Relaxed structures: AlCu

The crystal structure of AlCu was changed from CsCl type to P4/nmm or P4/mmm. The composition was held, and the atoms and the lattice relaxed within each structure's symmetry.

AlCu (Pm-3m), started as CsCl type, unstable to distortion according to a learned potential, relaxed in WC (SIESTA):
{"group": "Pm-3m", "cell": {"a": 2.958}, "sites": [["Al", "1a", 0, 0, 0], ["Cu", "1b", 0.5, 0.5, 0.5]]}

AlCu (P4/nmm), unstable to distortion according to a learned potential, relaxed in WC (SIESTA):
{"group": "P4/nmm", "origin": 2, "cell": {"a": 3.185, "c": 5.223}, "sites": [["Al", "2c", 0.25, 0.25, 0.3516], ["Cu", "2c", 0.25, 0.25, 0.8698]]}
